TaIrPtAl (P4mm)

TaIrPtAl was modelled from TaRuPtAl (P4mm; itself made from RuAl by substitution) by replacing Ru by Ir.

Method
The geometry is from PBEsol (VASP, 450 eV cutoff) under symmetry constraints.

Computing times, on virtual CPUs of a shared server
Method | k-points | One run
PBEsol (VASP) | 14×14×6 | 71 s on 1 CPU
r2SCAN+rVV10 (VASP) | 14×14×6 | 16 min on 1 CPU
One run is the wall time to compute the 4-atom cell from scratch, at fixed geometry with those k-points, plus any analysis of its bands, orbitals and charges, which differs between methods.

The plasma energy is the unscreened one, from the bands' slopes on the Fermi surface, which was sampled on a fine grid of its own, and not on the k-mesh. It is not the plasmon's energy, which is shifted by transitions between bands. Among metals that have been measured, Drude fits to optical data mostly come within 10% of such values for simple and noble metals. They are up to about 40% lower for transition metals and their compounds, and lower still for strongly correlated ones. The mean over directions is a root mean square. Spin-orbit coupling can matter with Ir, Pt and Ta: in tests on metals with 5d elements, it lowered the plasma energy by 5% typically and 17% at most. The product ρλ of resistivity and mean free path follows from the Fermi surface alone, which was sampled on a fine grid of its own, and not on the k-mesh. It assumes one mean free path λ for all electrons, and gives neither ρ nor λ by itself. The smaller it is, the less resistivity a thin film's or wire's surfaces add. As a guide to real films it is rough: among metals that have been measured, fits to resistivity against thickness match it for some, and are larger for most, at times tenfold. The mean over directions is a harmonic one, and can be far from the value in any one direction: here the values in the basal plane and along c differ by a factor of up to 1.6. Spin-orbit coupling can matter with Ir, Pt and Ta: in tests on W and Pt, it raised ρλ by 10 to 25%.

Structure
data_TaIrPtAl
_symmetry_space_group_name_H-M 'P4mm'
_symmetry_Int_Tables_number 99
_cell_length_a 2.869
_cell_length_b 2.869
_cell_length_c 7.156
_cell_angle_alpha 90
_cell_angle_beta 90
_cell_angle_gamma 90
loop_
_atom_site_label
_atom_site_fract_x
_atom_site_fract_y
_atom_site_fract_z
Al1 0 0 0.9918
Ir1 0.5 0.5 0.7735
Ta1 0 0 0.5088
Pt1 0.5 0.5 0.2258

Properties
Property | PBEsol
Formation energy (eV/atom) | −0.843
Volume per atom (Å³) | 14.73
Drude plasma energy (mean over directions), in eV | 4.97
Resistivity times mean free path, ρλ (mean over directions), in 10⁻¹⁶ Ω m² | 13.1

It has no band gap in PBEsol, and the states at the Fermi level are mainly Pt d and Ta d. The machine-learned potential SevenNet-l3i5 has no result, as it relaxes the parent to another structure.

Stability
At 0 K, PBEsol finds no imaginary vibration at the zone centre.